Relaxed structures: CsPO2H2

Films of CsPO2H2 were cut with (001), (010) or (100) faces. Each has the bulk's composition, and bare surfaces. The in-plane lattice was held at the bulk's, and all atoms relaxed.

CsPO2H2 (Pnma), relaxed in HSE06:
{"group": "Pnma", "cell": {"a": 8.7, "b": 6.675, "c": 8.114}, "sites": [["Cs", "4c", 0.1351, 0.25, 0.1433], ["H", "4c", 0.0205, 0.75, 0.4205], ["H", "4c", 0.2317, 0.25, 0.5626], ["O", "8d", 0.1178, 0.0559, 0.7754], ["P", "4c", 0.1119, 0.25, 0.6822]]}

CsPO2H2 (Pnma), relaxed in PBEsol:
{"group": "Pnma", "cell": {"a": 8.473, "b": 6.602, "c": 7.897}, "sites": [["Cs", "4c", 0.1353, 0.25, 0.1407], ["H", "4c", 0.0267, 0.75, 0.4297], ["H", "4c", 0.2357, 0.25, 0.551], ["O", "8d", 0.1183, 0.0523, 0.7727], ["P", "4c", 0.1116, 0.25, 0.6759]]}

CsPO2H2 (Pnma), relaxed in r2SCAN:
{"group": "Pnma", "cell": {"a": 8.382, "b": 6.716, "c": 7.873}, "sites": [["Cs", "4c", 0.1319, 0.25, 0.1386], ["H", "4c", 0.0171, 0.75, 0.4435], ["H", "4c", 0.2454, 0.25, 0.5501], ["O", "8d", 0.119, 0.057, 0.7652], ["P", "4c", 0.1163, 0.25, 0.6684]]}

The (001) surface of CsPO2H2 (Pnma), 11.9 Å film, relaxed in HSE06:
36
Lattice="8.6988 0 0 0 6.6839 0 0 0 24.0319" pbc="T T F"
H 6.174 1.671 6.241
H 4.007 1.671 6.641
P 5.25 1.671 7.327
Cs 7.576 5.013 7.335
O 0.918 0.362 7.964
O 0.918 2.98 7.964
O 5.393 0.374 8.072
O 5.393 2.968 8.072
P 0.977 1.671 8.693
Cs 3.148 5.013 8.77
H 2.149 1.671 9.506
H 8.658 1.671 9.691
H 6.741 5.013 10.546
H 0.237 5.013 10.704
Cs 5.574 1.671 11.107
P 7.778 5.013 11.528
O 3.365 3.716 11.752
O 3.365 6.309 11.752
O 7.715 3.716 12.28
O 7.715 6.309 12.28
P 3.428 5.013 12.504
Cs 1.224 1.671 12.925
H 4.586 5.013 13.328
H 2.392 5.013 13.486
H 4.309 1.671 14.341
H 6.498 1.671 14.526
P 5.326 1.671 15.339
Cs 7.497 5.013 15.262
O 1.044 0.374 15.96
O 1.044 2.968 15.96
O 5.267 0.362 16.067
O 5.267 2.98 16.067
P 0.901 1.671 16.705
Cs 3.226 5.013 16.697
H 8.357 1.671 17.391
H 1.825 1.671 17.791

The (001) surface of CsPO2H2 (Pnma), 11.9 Å film, relaxed in PBEsol:
36
Lattice="8.4618 0 0 0 6.6015 0 0 0 24.0319" pbc="T T F"
H 5.95 1.65 6.313
H 3.772 1.65 6.815
P 5.06 1.65 7.449
Cs 7.348 4.951 7.38
O 0.883 0.332 8.067
O 0.883 2.969 8.067
O 5.238 0.343 8.193
O 5.238 2.958 8.193
P 0.958 1.65 8.802
Cs 3.052 4.951 8.906
H 2.164 1.65 9.597
H 8.413 1.65 9.833
H 6.586 4.951 10.453
H 0.342 4.951 10.686
Cs 5.448 1.65 11.132
P 7.604 4.951 11.477
O 3.283 3.645 11.795
O 3.283 6.257 11.795
O 7.514 3.645 12.237
O 7.514 6.257 12.237
P 3.373 4.951 12.555
Cs 1.217 1.65 12.9
H 4.573 4.951 13.346
H 2.355 4.951 13.579
H 4.183 1.65 14.199
H 6.394 1.65 14.435
Cs 7.283 4.951 15.126
P 5.189 1.65 15.23
O 1.007 0.343 15.839
O 1.007 2.958 15.839
O 5.114 0.332 15.965
O 5.114 2.969 15.965
P 0.829 1.65 16.583
Cs 3.117 4.951 16.652
H 8.003 1.65 17.217
H 1.719 1.65 17.718

The (001) surface of CsPO2H2 (Pnma), 11.9 Å film, relaxed in r2SCAN:
36
Lattice="8.3912 0 0 0 6.7142 0 0 0 24.0319" pbc="T T F"
H 5.91 1.679 6.271
H 3.758 1.679 6.761
Cs 7.31 5.036 7.342
P 5.029 1.679 7.395
O 0.896 0.369 8.062
O 5.203 0.38 8.137
O 0.896 2.988 8.062
O 5.203 2.977 8.137
P 0.985 1.679 8.792
Cs 3.055 5.036 8.908
H 2.192 1.679 9.558
H 0.011 1.679 9.833
H 6.422 5.036 10.487
H 0.231 5.036 10.578
Cs 5.387 1.679 11.106
P 7.489 5.036 11.439
O 3.253 3.739 11.834
O 3.253 6.332 11.834
O 7.449 3.739 12.198
O 7.449 6.332 12.198
P 3.294 5.036 12.593
Cs 1.191 1.679 12.926
H 2.226 5.036 13.545
H 4.427 5.036 13.454
H 4.207 1.679 14.199
H 6.388 1.679 14.474
Cs 7.25 5.036 15.124
P 5.18 1.679 15.24
O 1.008 0.38 15.895
O 1.008 2.977 15.895
O 5.092 0.369 15.97
O 5.092 2.988 15.97
P 0.834 1.679 16.637
Cs 3.115 5.036 16.69
H 7.954 1.679 17.271
H 1.714 1.679 17.761

The (010) surface of CsPO2H2 (Pnma), 9.9 Å film, relaxed in HSE06:
36
Lattice="8.09 0 0 0 8.6988 0 0 0 22.2118" pbc="T T F"
H 6.106 0.653 6.658
H 6.029 5.003 6.658
H 7.297 2.283 7.529
H 4.838 6.632 7.529
P 6.869 0.957 7.826
P 5.266 5.306 7.826
O 8.071 0.061 7.862
O 4.064 4.41 7.862
Cs 2.887 1.305 8.036
Cs 1.158 5.654 8.036
O 5.926 1.012 8.995
O 6.209 5.361 8.995
O 1.64 3.224 9.814
O 2.405 7.573 9.814
H 4.039 0.008 11.106
H 8.038 2.162 11.106
P 0.879 3.233 11.106
Cs 4.928 3.392 11.106
H 0.006 4.357 11.106
H 4.098 6.512 11.106
P 3.166 7.582 11.106
Cs 7.207 7.741 11.106
O 1.64 3.224 12.397
O 2.405 7.573 12.397
O 5.926 1.012 13.217
O 6.209 5.361 13.217
Cs 2.887 1.305 14.176
Cs 1.158 5.654 14.176
O 8.071 0.061 14.35
O 4.064 4.41 14.35
P 6.869 0.957 14.386
P 5.266 5.306 14.386
H 7.297 2.283 14.683
H 4.838 6.632 14.683
H 6.106 0.653 15.554
H 6.029 5.003 15.554

The (010) surface of CsPO2H2 (Pnma), 9.9 Å film, relaxed in PBEsol:
36
Lattice="7.9044 0 0 0 8.4618 0 0 0 22.2118" pbc="T T F"
H 5.917 0.654 6.73
H 5.94 4.885 6.73
H 7.166 2.271 7.615
H 4.69 6.502 7.615
O 7.902 0.007 7.915
P 6.71 0.936 7.904
O 3.954 4.238 7.915
P 5.147 5.167 7.904
Cs 2.841 1.25 8.061
Cs 1.111 5.481 8.061
O 5.773 0.996 9.093
O 6.083 5.227 9.093
O 1.549 3.101 9.805
O 2.403 7.332 9.805
H 4.011 0.08 11.106
H 7.7 2.095 11.106
P 0.78 3.141 11.106
Cs 4.748 3.274 11.106
H 7.846 4.311 11.106
H 4.156 6.326 11.106
P 3.173 7.372 11.106
Cs 7.108 7.505 11.106
O 1.549 3.101 12.407
O 2.403 7.332 12.407
O 5.773 0.996 13.118
O 6.083 5.227 13.118
Cs 2.841 1.25 14.151
Cs 1.111 5.481 14.151
O 7.902 0.007 14.297
P 6.71 0.936 14.308
O 3.954 4.238 14.297
P 5.147 5.167 14.308
H 7.166 2.271 14.597
H 4.69 6.502 14.597
H 5.917 0.654 15.481
H 5.94 4.885 15.481

The (010) surface of CsPO2H2 (Pnma), 9.9 Å film, relaxed in r2SCAN:
36
Lattice="7.874 0 0 0 8.3912 0 0 0 22.2118" pbc="T T F"
H 5.919 0.732 6.687
H 5.892 4.928 6.687
H 7.205 2.257 7.612
H 4.606 6.453 7.612
O 3.95 4.176 7.841
O 7.861 8.372 7.841
P 6.708 0.943 7.86
P 5.103 5.139 7.86
Cs 2.85 1.212 7.98
Cs 1.087 5.408 7.98
O 5.78 0.995 9.044
O 6.031 5.191 9.044
O 1.543 3.033 9.813
O 2.394 7.229 9.813
H 3.955 0.079 11.106
H 7.65 2.092 11.106
P 0.779 3.095 11.106
Cs 4.688 3.226 11.106
H 7.856 4.275 11.106
H 4.161 6.287 11.106
P 3.158 7.29 11.106
Cs 7.123 7.422 11.106
O 1.543 3.033 12.399
O 2.394 7.229 12.399
O 5.78 0.995 13.168
O 6.031 5.191 13.168
Cs 2.85 1.212 14.231
Cs 1.087 5.408 14.231
P 6.708 0.943 14.352
O 3.95 4.176 14.37
P 5.103 5.139 14.352
O 7.861 8.372 14.37
H 7.205 2.257 14.6
H 4.606 6.453 14.6
H 5.919 0.732 15.525
H 5.892 4.928 15.525

The (100) surface of CsPO2H2 (Pnma), 12.7 Å film, relaxed in HSE06:
36
Lattice="6.6839 0 0 0 8.09 0 0 0 25.4456" pbc="T T F"
H 1.671 7.375 6.293
Cs 1.671 2.999 7.324
O 0.387 5.773 7.503
O 2.955 5.773 7.503
P 1.671 6.543 7.45
H 5.013 0.599 8.072
H 1.671 7.524 8.484
P 5.013 1.427 9.227
O 3.717 2.185 9.282
O 6.309 2.185 9.282
Cs 5.013 5.235 9.558
H 5.013 0.458 10.27
H 1.671 4.515 10.831
Cs 1.671 1.125 11.509
P 1.671 5.512 11.849
O 0.376 6.267 11.779
O 2.966 6.267 11.779
H 5.013 3.382 12.425
H 1.671 4.708 13.02
P 5.013 2.578 13.597
O 3.718 1.823 13.667
O 6.308 1.823 13.667
Cs 5.013 6.965 13.937
H 5.013 3.575 14.615
H 1.671 7.632 15.175
Cs 1.671 2.855 15.888
O 0.375 5.905 16.163
O 2.967 5.905 16.163
P 1.671 6.663 16.219
H 5.013 0.566 16.962
H 1.671 7.491 17.373
O 3.729 2.317 17.942
O 6.297 2.317 17.942
P 5.013 1.547 17.995
Cs 5.013 5.091 18.122
H 5.013 0.715 19.152

The (100) surface of CsPO2H2 (Pnma), 12.7 Å film, relaxed in PBEsol:
36
Lattice="6.6015 0 0 0 7.9044 0 0 0 25.4456" pbc="T T F"
H 1.65 7.342 6.476
Cs 1.65 2.942 7.442
O 0.356 5.67 7.622
O 2.945 5.67 7.622
P 1.65 6.448 7.607
H 4.951 0.438 8.272
H 1.65 7.392 8.697
P 4.951 1.354 9.378
O 3.646 2.123 9.383
O 6.256 2.123 9.383
Cs 4.951 5.093 9.644
H 4.951 0.452 10.502
H 1.65 4.372 10.763
Cs 1.65 1.086 11.542
P 1.65 5.338 11.834
O 0.346 6.104 11.792
O 2.955 6.104 11.792
H 4.951 3.425 12.458
H 1.65 4.48 12.987
P 4.951 2.566 13.612
O 3.646 1.801 13.654
O 6.256 1.801 13.654
Cs 4.951 6.818 13.903
H 4.951 3.532 14.683
H 1.65 7.453 14.943
Cs 1.65 2.812 15.801
O 0.345 5.781 16.063
O 2.956 5.781 16.063
P 1.65 6.551 16.068
H 4.951 0.512 16.749
H 1.65 7.466 17.174
P 4.951 1.457 17.839
O 3.657 2.234 17.823
O 6.245 2.234 17.823
Cs 4.951 4.962 18.003
H 4.951 0.562 18.97

The (100) surface of CsPO2H2 (Pnma), 12.7 Å film, relaxed in r2SCAN:
36
Lattice="6.7142 0 0 0 7.874 0 0 0 25.4456" pbc="T T F"
H 1.679 7.365 6.54
Cs 1.679 2.9 7.477
O 0.392 5.685 7.644
O 2.965 5.685 7.644
P 1.679 6.457 7.642
H 5.036 0.367 8.377
H 1.679 7.375 8.735
P 5.036 1.308 9.441
O 3.739 2.074 9.42
O 6.332 2.074 9.42
Cs 5.036 5.063 9.64
H 5.036 0.45 10.58
H 1.679 4.355 10.705
Cs 1.679 1.087 11.582
P 1.679 5.276 11.796
O 0.383 6.038 11.781
O 2.974 6.038 11.781
H 5.036 3.491 12.541
H 1.679 4.383 12.905
P 5.036 2.598 13.65
O 3.74 1.836 13.665
O 6.332 1.836 13.665
Cs 5.036 6.787 13.864
H 5.036 3.519 14.741
H 1.679 7.424 14.865
Cs 1.679 2.811 15.805
O 0.382 5.8 16.026
O 2.975 5.8 16.026
P 1.679 6.566 16.005
H 5.036 0.499 16.711
H 1.679 7.507 17.069
P 5.036 1.417 17.804
O 3.749 2.189 17.802
O 6.322 2.189 17.802
Cs 5.036 4.974 17.969
H 5.036 0.509 18.906
